Ga4AlAsP3Sb (Cm)

This crystal was modelled from Ga4AlAs4Sb (Cm; itself made from GaAs by substitution) by replacing 75% of the As by P in an ordered pattern.

Structure relaxed by PBEsol in a DFT program. Relaxed separately: the machine-learned potential SevenNet-l3i5.

Computing times, on virtual CPUs of a shared Intel Xeon (Granite Rapids) server
Method | k-points | One run
PBEsol | 6×5×6 | 3.7 min on 1 CPU
SevenNet-l3i5 | n/a | under 1 s on 1 CPU
One run is the wall time to compute the 10-atom cell from scratch, at fixed geometry with those k-points, plus any analysis of its bands, orbitals and charges, which differs between methods.

The formation energy's elemental references include orthorhombic P.

Band gap (eV): PBEsol gives 0.72
Formation energy (eV/atom): PBEsol gives −0.326, SevenNet-l3i5 gives −0.364
Volume per atom (Å³): PBEsol gives 22.16, SevenNet-l3i5 gives 22.93
Bulk modulus (GPa): SevenNet-l3i5 gives 65
Harmonic-mean hole mass (m_e): PBEsol gives 0.29

In PBEsol the gap is nearly direct; the valence edge is mainly Sb p and Ga p.

At 0 K, SevenNet-l3i5 finds no imaginary vibration in a supercell of 80 atoms.

The crystal is monoclinic, Cm (No. 8), with a = 20.636 Å, b = 3.976 Å, c = 5.613 Å, β = 105.7°. Its sites are Al 2a (0.0105, 0, 0.027); Ga 2a (0.5966, 0, 0.611), 2a (0.2007, 0, 0.196), 2a (0.7931, 0, 0.805), 2a (0.3992, 0, 0.360); P 2a (0.5032, 0, 0.254), 2a (0.1031, 0, 0.854), 2a (0.2968, 0, 0.043); As 2a (0.6954, 0, 0.446); Sb 2a (0.9014, 0, 0.652). Al has 3 P at 2.36 to 2.39 and 1 Sb at 2.63 Å.